Relaxed structures: BaCu2Se2

Films of BaCu2Se2 with (11-20) faces were cut to different thicknesses. Each has the bulk's composition, and bare surfaces. Indices refer to the conventional cell of the ordered crystal (P-3m1). The in-plane lattice was held at the bulk's, and all atoms relaxed.

The (11-20) surface of BaCu2Se2 (P-3m1), 4.2 Å film, relaxed in HSE06:
10
Lattice="7.3162 0 0 0 7.4018 0 0 0 15.0853" pbc="T T F"
Ba 0 3.701 6.395
Se 1.943 1.127 6.473
Se 5.373 6.275 6.473
Cu 4.44 0.974 7.133
Cu 2.876 6.427 7.133
Cu 2.876 2.727 7.952
Cu 4.44 4.675 7.952
Se 5.373 2.574 8.612
Se 1.943 4.827 8.612
Ba 0 0 8.69

The (11-20) surface of BaCu2Se2 (P-3m1), 4.2 Å film, relaxed in PBEsol:
10
Lattice="7.2393 0 0 0 7.2137 0 0 0 15.0853" pbc="T T F"
Se 1.93 1.068 6.443
Ba 0 3.607 6.399
Se 5.31 6.145 6.443
Cu 4.4 0.953 7.193
Cu 2.839 6.261 7.193
Cu 2.839 2.654 7.893
Cu 4.4 4.559 7.893
Se 5.31 2.539 8.642
Se 1.93 4.675 8.642
Ba 0 0 8.687

The (11-20) surface of BaCu2Se2 (P-3m1), 4.2 Å film, relaxed in r2SCAN:
10
Lattice="7.334 0 0 0 7.3227 0 0 0 15.0853" pbc="T T F"
Ba 0 3.661 6.367
Se 1.956 1.085 6.462
Se 5.378 6.238 6.462
Cu 4.444 0.959 7.199
Cu 2.89 6.363 7.199
Cu 2.89 2.702 7.886
Cu 4.444 4.621 7.886
Se 5.378 2.577 8.623
Se 1.956 4.746 8.623
Ba 0 0 8.718

The (11-20) surface of BaCu2Se2 (P-3m1), 6.3 Å film, relaxed in HSE06:
15
Lattice="7.3162 0 0 0 7.4018 0 0 0 17.1705" pbc="T T F"
Ba 0 3.701 6.273
Se 2.065 1.204 6.425
Se 5.251 6.197 6.425
Cu 4.387 1.016 7.141
Cu 2.929 6.385 7.141
Ba 0 0 8.585
Cu 2.521 2.319 8.585
Se 5.438 2.643 8.585
Se 1.878 4.759 8.585
Cu 4.795 5.083 8.585
Cu 4.387 1.016 10.03
Cu 2.929 6.385 10.03
Se 2.065 1.204 10.745
Se 5.251 6.197 10.745
Ba 0 3.701 10.898

The (11-20) surface of BaCu2Se2 (P-3m1), 6.3 Å film, relaxed in PBEsol:
15
Lattice="7.2393 0 0 0 7.2137 0 0 0 17.1705" pbc="T T F"
Ba 0 3.607 6.286
Se 2.062 1.147 6.436
Se 5.177 6.067 6.436
Cu 4.338 0.995 7.236
Cu 2.901 6.219 7.236
Ba 0 0 8.585
Cu 2.495 2.213 8.585
Se 5.375 2.635 8.585
Se 1.864 4.579 8.585
Cu 4.744 5.001 8.585
Cu 4.338 0.995 9.934
Cu 2.901 6.219 9.934
Se 2.062 1.147 10.734
Se 5.177 6.067 10.734
Ba 0 3.607 10.885

The (11-20) surface of BaCu2Se2 (P-3m1), 6.3 Å film, relaxed in r2SCAN:
15
Lattice="7.334 0 0 0 7.3227 0 0 0 17.1705" pbc="T T F"
Ba 0 3.661 6.249
Se 2.089 1.169 6.426
Se 5.245 6.154 6.426
Cu 4.375 1.006 7.231
Cu 2.959 6.317 7.231
Ba 0 0 8.585
Cu 2.532 2.259 8.585
Se 5.447 2.655 8.585
Se 1.888 4.667 8.585
Cu 4.802 5.063 8.585
Cu 4.375 1.006 9.94
Cu 2.959 6.317 9.94
Se 2.089 1.169 10.745
Se 5.245 6.154 10.745
Ba 0 3.661 10.922

The (11-20) surface of BaCu2Se2 (P-3m1), 8.3 Å film, relaxed in HSE06:
20
Lattice="7.3162 0 0 0 7.4018 0 0 0 19.2558" pbc="T T F"
Ba 0 3.701 6.327
Se 2.061 1.226 6.388
Se 5.255 6.176 6.388
Cu 4.407 0.992 7.028
Cu 2.909 6.41 7.028
Ba 0 0 8.447
Cu 2.682 2.416 8.485
Cu 4.634 4.985 8.485
Se 5.323 2.558 8.568
Se 1.993 4.844 8.568
Se 1.993 1.143 10.688
Se 5.323 6.258 10.688
Cu 4.634 1.284 10.771
Ba 0 3.701 10.809
Cu 2.682 6.117 10.771
Cu 2.909 2.709 12.228
Cu 4.407 4.692 12.228
Ba 0 0 12.929
Se 5.255 2.475 12.868
Se 2.061 4.927 12.868

The (11-20) surface of BaCu2Se2 (P-3m1), 8.3 Å film, relaxed in PBEsol:
20
Lattice="7.2393 0 0 0 7.2137 0 0 0 19.2558" pbc="T T F"
Se 2.066 1.174 6.422
Ba 0 3.607 6.399
Se 5.173 6.04 6.422
Cu 4.36 0.975 7.131
Cu 2.879 6.239 7.131
Ba 0 0 8.46
Cu 2.631 2.28 8.543
Cu 4.608 4.933 8.543
Se 5.236 2.539 8.614
Se 2.003 4.674 8.614
Se 2.003 1.068 10.642
Se 5.236 6.146 10.642
Cu 4.608 1.327 10.713
Cu 2.631 5.887 10.713
Ba 0 3.607 10.795
Cu 2.879 2.632 12.125
Cu 4.36 4.581 12.125
Se 5.173 2.433 12.833
Se 2.066 4.78 12.833
Ba 0 0 12.857

The (11-20) surface of BaCu2Se2 (P-3m1), 8.3 Å film, relaxed in r2SCAN:
20
Lattice="7.334 0 0 0 7.3227 0 0 0 19.2558" pbc="T T F"
Ba 0 3.661 6.333
Se 2.09 1.193 6.398
Se 5.244 6.13 6.398
Cu 4.402 0.98 7.109
Cu 2.932 6.343 7.109
Ba 0 0 8.452
Cu 2.675 2.338 8.514
Cu 4.659 4.985 8.514
Se 5.308 2.561 8.589
Se 2.026 4.762 8.589
Se 2.026 1.101 10.667
Cu 4.659 1.324 10.742
Cu 2.675 5.999 10.742
Se 5.308 6.222 10.667
Ba 0 3.661 10.804
Cu 2.932 2.681 12.146
Cu 4.402 4.641 12.146
Ba 0 0 12.923
Se 5.244 2.468 12.857
Se 2.09 4.854 12.857

The (11-20) surface of BaCu2Se2 (P-3m1), 10.4 Å film, relaxed in HSE06:
25
Lattice="7.3162 0 0 0 7.4018 0 0 0 21.3411" pbc="T T F"
Ba 0 3.701 6.272
Se 2.049 1.223 6.368
Se 5.267 6.179 6.368
Cu 4.402 0.99 6.997
Cu 2.914 6.412 6.997
Ba 0 0 8.468
Cu 2.666 2.383 8.488
Se 5.326 2.56 8.523
Se 1.99 4.842 8.523
Cu 4.65 5.018 8.488
Se 2.083 1.217 10.671
Cu 4.58 1.24 10.671
Ba 0 3.701 10.671
Cu 2.736 6.162 10.671
Se 5.233 6.185 10.671
Se 5.326 2.56 12.818
Se 1.99 4.842 12.818
Ba 0 0 12.873
Cu 2.666 2.383 12.853
Cu 4.65 5.018 12.853
Cu 4.402 0.99 14.344
Cu 2.914 6.412 14.344
Se 2.049 1.223 14.973
Se 5.267 6.179 14.973
Ba 0 3.701 15.07

The (11-20) surface of BaCu2Se2 (P-3m1), 10.4 Å film, relaxed in PBEsol:
25
Lattice="7.2393 0 0 0 7.2137 0 0 0 21.3411" pbc="T T F"
Se 2.043 1.165 6.427
Ba 0 3.607 6.363
Se 5.196 6.048 6.427
Cu 4.352 0.972 7.119
Cu 2.888 6.241 7.119
Ba 0 0 8.528
Cu 2.623 2.276 8.537
Cu 4.616 4.937 8.537
Se 5.234 2.535 8.589
Se 2.005 4.679 8.589
Se 2.105 1.152 10.671
Cu 4.576 1.27 10.671
Ba 0 3.607 10.671
Cu 2.663 5.943 10.671
Se 5.135 6.061 10.671
Ba 0 0 12.813
Cu 2.623 2.276 12.804
Se 5.234 2.535 12.752
Se 2.005 4.679 12.752
Cu 4.616 4.937 12.804
Cu 4.352 0.972 14.223
Cu 2.888 6.241 14.223
Se 2.043 1.165 14.914
Se 5.196 6.048 14.914
Ba 0 3.607 14.978

The (11-20) surface of BaCu2Se2 (P-3m1), 10.4 Å film, relaxed in r2SCAN:
25
Lattice="7.334 0 0 0 7.3227 0 0 0 21.3411" pbc="T T F"
Ba 0 3.661 6.284
Se 2.073 1.188 6.388
Se 5.261 6.134 6.388
Cu 4.396 0.977 7.085
Cu 2.938 6.346 7.085
Ba 0 0 8.495
Cu 2.665 2.324 8.505
Cu 4.669 4.998 8.505
Se 5.31 2.558 8.55
Se 2.024 4.765 8.55
Se 2.128 1.186 10.671
Cu 4.62 1.261 10.671
Ba 0 3.661 10.671
Cu 2.714 6.061 10.671
Se 5.206 6.137 10.671
Ba 0 0 12.846
Cu 2.665 2.324 12.836
Se 5.31 2.558 12.791
Se 2.024 4.765 12.791
Cu 4.669 4.998 12.836
Cu 4.396 0.977 14.256
Cu 2.938 6.346 14.256
Se 2.073 1.188 14.953
Se 5.261 6.134 14.953
Ba 0 3.661 15.057
